Relaxed structures: Tl2CuAsO4

The amount of F in Tl2CuAsO4 was varied, by putting it in place of one O atom (site 1 of 4) in cells of 32 and 16 atoms. In each cell the atoms and the lattice relaxed.

Tl2CuAsO4 (P21), relaxed in r2SCAN (our DFT code):
{"group": "P2_1", "cell": {"a": 6.286, "b": 5.245, "c": 8.669, "beta": 98.11}, "sites": [["As", "2a", 0.2152, 0.5092, 0.7657], ["Cu", "2a", 0.4003, 0.8851, 0.9934], ["O", "2a", 0.0414, 0.3939, 0.8799], ["O", "2a", 0.1299, 0.4652, 0.575], ["O", "2a", 0.2384, 0.8346, 0.7997], ["O", "2a", 0.4674, 0.384, 0.8047], ["Tl", "2a", 0.1747, 0.4733, 0.1709], ["Tl", "2a", 0.2779, 0.0065, 0.5024]]}

Tl2CuAsO4 (P21), relaxed in AM05 (SIESTA):
{"group": "P2_1", "cell": {"a": 6.167, "b": 5.109, "c": 8.813, "beta": 96.95}, "sites": [["As", "2a", 0.2237, 0.5114, 0.7639], ["Cu", "2a", 0.4036, 0.9071, 0.9829], ["O", "2a", 0.0278, 0.4053, 0.8739], ["O", "2a", 0.1512, 0.4631, 0.571], ["O", "2a", 0.2451, 0.8561, 0.7898], ["O", "2a", 0.486, 0.3827, 0.8128], ["Tl", "2a", 0.1803, 0.4457, 0.1617], ["Tl", "2a", 0.2748, 0.9804, 0.4885]]}

F substituting for O (site 1 of 4) in Tl2CuAsO4 (P21), 12.5% F, relaxed in r2SCAN (our DFT code):
16
Lattice="-0.1698 -5.2755 -0.1145 -6.4468 -0.2141 0.2515 1.8541 -0.1454 -8.5029" pbc="T T T"
O 0.675 -1.058 -7.741
O 0.045 -3.751 -6.883
O -1.851 -0.297 -6.763
As -0.326 -5.42 -6.697
Tl -3.852 -2.901 -6.651
O 0.259 -0.566 -5.007
Tl -0.73 -2.869 -4.259
Tl -3.816 -0.383 -3.875
O -4.879 -3.504 -3.07
O -2.52 -2.666 -1.929
Tl -0.823 -0.221 -1.723
As -4.228 -2.965 -1.573
O -4.8 -1.267 -1.536
F -0.067 -3.262 -0.641
Cu -2.035 -2.989 -0.153
Cu -4.237 -0.557 0.044

F substituting for O (site 1 of 4) in Tl2CuAsO4 (P21), 12.5% F, relaxed in PBEsol (our DFT code):
16
Lattice="-0.1736 -5.4078 -0.1137 -6.1106 -0.2329 0.1565 1.6351 -0.1414 -8.4124" pbc="T T T"
O 0.515 -1.168 -7.655
O -0.051 -3.917 -6.87
O -2.015 -0.264 -6.754
Tl -3.658 -2.977 -6.582
As -0.303 -0.173 -6.538
O 0.064 -0.561 -4.93
Tl -0.77 -2.961 -4.215
Tl -3.664 -0.378 -3.941
O -4.603 -3.576 -3.139
O -2.266 -2.623 -1.965
Tl -0.956 -0.211 -1.692
As -4.002 -2.991 -1.624
O -4.631 -1.3 -1.623
F -5.988 -3.608 -0.457
Cu -1.877 -3.11 -0.198
Cu -4.12 -0.595 -0.031
